Relaxed structures: In2Ga2PSb3

Films of In2Ga2PSb3 with (11-20) faces were cut to different thicknesses. Each has the bulk's composition, and bare surfaces. Indices refer to the conventional cell of the ordered crystal (P3m1). The in-plane lattice was held at the bulk's, and all atoms relaxed.

In2Ga2PSb3 (P3m1), relaxed in r2SCAN+D3(BJ)-ATM:
{"group": "P3m1", "cell": {"a": 4.336, "c": 14.347}, "sites": [["Ga", "1b", "1/3", "2/3", 0.5158], ["Ga", "1b", "1/3", "2/3", 0.9946], ["In", "1c", "2/3", "1/3", 0.2573], ["In", "1c", "2/3", "1/3", 0.7356], ["P", "1b", "1/3", "2/3", 0.6814], ["Sb", "1b", "1/3", "2/3", 0.1787], ["Sb", "1c", "2/3", "1/3", 0.4531], ["Sb", "1c", "2/3", "1/3", 0.9334]]}

The (11-20) surface of In2Ga2PSb3 (P3m1), 4.3 Å film, relaxed in r2SCAN:
16
Lattice="14.4045 0 0 0 7.5431 0 0 0 15.1692" pbc="T T F"
Sb 11.94 1.242 6.028
Sb 8.063 6.36 6.236
Sb 1 6.373 6.256
P 4.766 1.082 6.492
Ga 14.28 1.019 7.179
Ga 6.919 0.929 7.287
In 3.597 6.544 7.274
In 10.656 6.622 7.27
In 3.597 2.773 7.895
In 10.656 2.851 7.899
Ga 6.919 4.7 7.882
Ga 14.28 4.79 7.99
P 4.766 4.854 8.677
Sb 1 2.602 8.913
Sb 8.063 2.589 8.933
Sb 11.94 5.014 9.141

The (11-20) surface of In2Ga2PSb3 (P3m1), 4.3 Å film, relaxed in PBEsol:
16
Lattice="14.3176 0 0 0 7.5142 0 0 0 15.1692" pbc="T T F"
Sb 11.869 1.209 6.026
Sb 0.998 6.372 6.24
Sb 8.017 6.352 6.225
P 4.734 1.068 6.472
Ga 14.194 1.027 7.203
Ga 6.878 0.935 7.302
In 3.575 6.511 7.288
In 10.587 6.585 7.296
In 3.575 2.754 7.881
In 10.587 2.828 7.873
Ga 6.878 4.692 7.868
Ga 14.194 4.784 7.966
P 4.734 4.825 8.697
Sb 0.998 2.615 8.929
Sb 8.017 2.594 8.944
Sb 11.869 4.966 9.143

The (11-20) surface of In2Ga2PSb3 (P3m1), 4.3 Å film, relaxed in r2SCAN+D3(BJ)-ATM:
16
Lattice="14.3514 0 0 0 7.5082 0 0 0 15.1692" pbc="T T F"
Sb 11.895 1.254 6.017
Sb 0.993 6.331 6.244
Sb 8.032 6.317 6.224
P 4.748 1.086 6.478
Ga 14.229 1.012 7.171
Ga 6.896 0.921 7.279
In 3.584 6.515 7.267
In 10.62 6.597 7.261
In 3.584 2.76 7.902
In 10.62 2.843 7.908
Ga 6.896 4.675 7.89
Ga 14.229 4.767 7.998
P 4.748 4.84 8.691
Sb 0.993 2.577 8.925
Sb 8.032 2.563 8.945
Sb 11.895 5.008 9.152

The (11-20) surface of In2Ga2PSb3 (P3m1), 6.5 Å film, relaxed in r2SCAN:
24
Lattice="14.4045 0 0 0 7.5431 0 0 0 17.3384" pbc="T T F"
Sb 11.867 1.489 6.087
Sb 0.94 6.1 6.263
Sb 7.874 6.128 6.262
P 4.676 1.333 6.465
In 10.58 6.664 6.789
Ga 14.279 0.871 6.919
Ga 6.864 0.883 6.989
In 3.602 6.646 6.959
In 10.946 2.343 8.669
Sb 1.024 2.538 8.669
In 3.937 2.476 8.669
Sb 8.055 2.577 8.669
P 4.703 5.018 8.669
Sb 11.91 5.025 8.669
Ga 0.204 5.144 8.669
Ga 7.118 5.171 8.669
Ga 6.864 0.883 10.349
Ga 14.279 0.871 10.419
In 3.602 6.646 10.38
In 10.58 6.664 10.549
P 4.676 1.333 10.873
Sb 0.94 6.1 11.076
Sb 7.874 6.128 11.076
Sb 11.867 1.489 11.251

The (11-20) surface of In2Ga2PSb3 (P3m1), 6.5 Å film, relaxed in PBEsol:
24
Lattice="14.3176 0 0 0 7.5142 0 0 0 17.3384" pbc="T T F"
Sb 11.792 1.484 6.095
Sb 0.931 6.071 6.262
Sb 7.828 6.103 6.265
P 4.638 1.333 6.459
In 10.517 6.642 6.824
Ga 14.192 0.862 6.945
Ga 6.823 0.876 7.014
In 3.577 6.624 6.98
In 10.876 2.303 8.669
In 3.922 2.45 8.669
Sb 1.026 2.541 8.669
Sb 8.008 2.589 8.669
P 4.674 4.991 8.669
Sb 11.847 4.981 8.669
Ga 0.215 5.145 8.669
Ga 7.078 5.18 8.669
Ga 6.823 0.876 10.325
Ga 14.192 0.862 10.393
In 3.577 6.624 10.359
In 10.517 6.642 10.514
P 4.638 1.333 10.88
Sb 0.931 6.071 11.076
Sb 7.828 6.103 11.073
Sb 11.792 1.484 11.243

The (11-20) surface of In2Ga2PSb3 (P3m1), 6.5 Å film, relaxed in r2SCAN+D3(BJ)-ATM:
24
Lattice="14.3514 0 0 0 7.5082 0 0 0 17.3384" pbc="T T F"
Sb 11.822 1.495 6.085
Sb 0.933 6.058 6.261
Sb 7.842 6.09 6.261
P 4.655 1.337 6.463
In 10.542 6.635 6.786
Ga 14.227 0.864 6.916
Ga 6.84 0.879 6.987
In 3.588 6.615 6.957
In 10.909 2.33 8.669
Sb 1.021 2.521 8.669
In 3.923 2.467 8.669
Sb 8.029 2.564 8.669
P 4.686 4.998 8.669
Sb 11.867 5.006 8.669
Ga 0.207 5.119 8.669
Ga 7.095 5.148 8.669
Ga 6.84 0.879 10.351
Ga 14.227 0.864 10.422
In 3.588 6.615 10.382
In 10.542 6.635 10.552
P 4.655 1.337 10.875
Sb 0.933 6.058 11.077
Sb 7.842 6.09 11.077
Sb 11.822 1.495 11.253

The (11-20) surface of In2Ga2PSb3 (P3m1), 8.7 Å film, relaxed in r2SCAN:
32
Lattice="14.4045 0 0 0 7.5431 0 0 0 19.5075" pbc="T T F"
Sb 11.886 1.436 5.957
Sb 7.87 6.172 6.249
Sb 0.934 6.145 6.276
P 4.638 1.272 6.539
In 10.554 6.711 6.862
Ga 14.244 0.879 6.976
Ga 6.817 0.858 7.095
In 3.543 6.63 7.148
In 10.864 2.423 8.42
In 3.881 2.504 8.636
Ga 0.125 5.087 8.585
Ga 7.108 5.099 8.577
Sb 0.993 2.541 8.693
Sb 8.017 2.554 8.699
P 4.707 4.997 8.723
Sb 11.858 5.039 8.688
P 4.707 1.225 10.785
Sb 11.858 1.267 10.819
Sb 0.993 6.313 10.814
Sb 8.017 6.325 10.809
Ga 0.125 1.315 10.922
Ga 7.108 1.327 10.93
In 3.881 6.276 10.871
In 10.864 6.195 11.088
In 3.543 2.858 12.359
Ga 6.817 4.63 12.413
Ga 14.244 4.651 12.531
In 10.554 2.939 12.645
P 4.638 5.043 12.969
Sb 0.934 2.373 13.231
Sb 7.87 2.4 13.259
Sb 11.886 5.208 13.55

The (11-20) surface of In2Ga2PSb3 (P3m1), 8.7 Å film, relaxed in PBEsol:
32
Lattice="14.3176 0 0 0 7.5142 0 0 0 19.5075" pbc="T T F"
Sb 11.815 1.427 5.96
Sb 0.924 6.119 6.284
Sb 7.831 6.15 6.256
P 4.596 1.267 6.545
In 10.492 6.699 6.912
Ga 14.154 0.871 7.007
Ga 6.771 0.845 7.127
In 3.511 6.607 7.186
In 10.797 2.399 8.414
In 3.863 2.487 8.65
Ga 0.127 5.078 8.593
Ga 7.075 5.093 8.58
Sb 0.993 2.542 8.702
Sb 7.97 2.555 8.707
P 4.683 4.968 8.729
Sb 11.785 5.006 8.709
P 4.683 1.211 10.779
Sb 11.785 1.249 10.798
Sb 0.993 6.3 10.806
Sb 7.97 6.312 10.801
Ga 0.127 1.321 10.914
Ga 7.075 1.336 10.927
In 3.863 6.244 10.858
In 10.797 6.156 11.094
In 3.511 2.85 12.321
Ga 6.771 4.603 12.38
Ga 14.154 4.628 12.501
In 10.492 2.942 12.595
P 4.596 5.024 12.963
Sb 0.924 2.362 13.223
Sb 7.831 2.393 13.252
Sb 11.815 5.184 13.548

The (11-20) surface of In2Ga2PSb3 (P3m1), 8.7 Å film, relaxed in r2SCAN+D3(BJ)-ATM:
32
Lattice="14.3514 0 0 0 7.5082 0 0 0 19.5075" pbc="T T F"
Sb 11.843 1.44 5.955
Sb 7.84 6.135 6.25
Sb 0.928 6.105 6.275
P 4.617 1.274 6.537
In 10.516 6.684 6.868
Ga 14.193 0.873 6.979
Ga 6.791 0.853 7.097
In 3.528 6.6 7.152
In 10.825 2.412 8.418
In 3.867 2.495 8.638
Ga 0.125 5.061 8.587
Ga 7.084 5.075 8.579
Sb 0.991 2.526 8.699
Sb 7.989 2.54 8.704
P 4.69 4.976 8.728
Sb 11.815 5.019 8.696
P 4.69 1.222 10.779
Sb 11.815 1.265 10.812
Sb 0.991 6.28 10.809
Sb 7.989 6.294 10.804
Ga 0.125 1.307 10.921
Ga 7.084 1.321 10.929
In 3.867 6.249 10.87
In 10.825 6.166 11.089
In 3.528 2.846 12.356
Ga 6.791 4.607 12.41
Ga 14.193 4.627 12.529
In 10.516 2.93 12.639
P 4.617 5.028 12.971
Sb 0.928 2.351 13.232
Sb 7.84 2.38 13.258
Sb 11.843 5.194 13.552

The (11-20) surface of In2Ga2PSb3 (P3m1), 10.8 Å film, relaxed in r2SCAN:
40
Lattice="14.4045 0 0 0 7.5431 0 0 0 21.6767" pbc="T T F"
Sb 11.869 1.464 5.964
Sb 0.929 6.131 6.286
Sb 7.829 6.163 6.268
P 4.608 1.292 6.581
In 10.531 6.715 6.771
Ga 14.228 0.867 6.961
Ga 6.791 0.861 7.089
In 3.525 6.643 7.159
In 10.85 2.416 8.448
Sb 11.864 5.024 8.542
Ga 0.127 5.084 8.601
Ga 7.08 5.102 8.611
Sb 0.982 2.54 8.667
In 3.858 2.496 8.708
Sb 8.005 2.566 8.667
P 4.685 4.988 8.736
Ga 0.102 1.256 10.838
P 4.687 1.252 10.838
Ga 7.088 1.278 10.838
Sb 11.843 1.284 10.838
In 10.804 6.234 10.838
Sb 0.997 6.276 10.838
In 3.882 6.287 10.838
Sb 7.969 6.289 10.838
P 4.685 4.988 12.941
Sb 0.982 2.54 13.01
In 3.858 2.496 12.969
Sb 8.005 2.566 13.01
Sb 11.864 5.024 13.134
Ga 0.127 5.084 13.075
Ga 7.08 5.102 13.066
In 10.85 2.416 13.229
In 3.525 6.643 14.517
Ga 6.791 0.861 14.588
Ga 14.228 0.867 14.716
In 10.531 6.715 14.906
P 4.608 1.292 15.096
Sb 0.929 6.131 15.391
Sb 7.829 6.163 15.409
Sb 11.869 1.464 15.712

The (11-20) surface of In2Ga2PSb3 (P3m1), 10.8 Å film, relaxed in PBEsol:
40
Lattice="14.3176 0 0 0 7.5142 0 0 0 21.6767" pbc="T T F"
Sb 11.794 1.464 5.982
Sb 0.919 6.104 6.301
Sb 7.787 6.138 6.282
P 4.566 1.289 6.59
In 10.468 6.704 6.819
Ga 14.135 0.857 6.997
Ga 6.745 0.849 7.124
In 3.492 6.623 7.203
In 10.781 2.389 8.461
Sb 11.794 4.99 8.554
Ga 0.131 5.074 8.615
Ga 7.043 5.096 8.619
Sb 0.981 2.539 8.677
In 3.838 2.478 8.721
Sb 7.957 2.567 8.678
P 4.657 4.961 8.747
P 4.659 1.242 10.838
Ga 0.11 1.255 10.838
Ga 7.053 1.277 10.838
Sb 11.774 1.27 10.838
In 10.741 6.201 10.838
Sb 1 6.258 10.838
In 3.869 6.261 10.838
Sb 7.923 6.27 10.838
P 4.657 4.961 12.93
Sb 0.981 2.539 13
In 3.838 2.478 12.955
Sb 7.957 2.567 12.998
Sb 11.794 4.99 13.122
Ga 0.131 5.074 13.062
Ga 7.043 5.096 13.058
In 10.781 2.389 13.215
In 3.492 6.623 14.474
Ga 6.745 0.849 14.553
Ga 14.135 0.857 14.679
In 10.468 6.704 14.858
P 4.566 1.289 15.087
Sb 0.919 6.104 15.376
Sb 7.787 6.138 15.395
Sb 11.794 1.464 15.694

The (11-20) surface of In2Ga2PSb3 (P3m1), 10.8 Å film, relaxed in r2SCAN+D3(BJ)-ATM:
40
Lattice="14.3514 0 0 0 7.5082 0 0 0 21.6767" pbc="T T F"
Sb 11.825 1.468 5.969
Sb 0.922 6.091 6.291
Sb 7.798 6.126 6.274
P 4.587 1.296 6.585
In 10.493 6.687 6.779
Ga 14.176 0.861 6.967
Ga 6.765 0.857 7.095
In 3.51 6.613 7.166
In 10.81 2.403 8.455
Sb 11.822 5.003 8.551
Ga 0.129 5.059 8.609
Ga 7.056 5.078 8.618
Sb 0.98 2.524 8.675
In 3.844 2.487 8.716
Sb 7.977 2.553 8.675
P 4.668 4.967 8.743
Ga 0.103 1.247 10.838
P 4.671 1.248 10.838
Ga 7.064 1.272 10.838
Sb 11.802 1.28 10.838
Sb 0.997 6.245 10.838
In 10.762 6.206 10.838
In 3.868 6.261 10.838
Sb 7.941 6.26 10.838
P 4.668 4.967 12.933
Sb 0.98 2.524 13.002
In 3.844 2.487 12.961
Sb 7.977 2.553 13.001
Sb 11.822 5.003 13.126
Ga 0.129 5.059 13.067
Ga 7.056 5.078 13.059
In 10.81 2.403 13.222
In 3.51 6.613 14.511
Ga 6.765 0.857 14.582
Ga 14.176 0.861 14.71
In 10.493 6.687 14.898
P 4.587 1.296 15.092
Sb 0.922 6.091 15.386
Sb 7.798 6.126 15.403
Sb 11.825 1.468 15.708
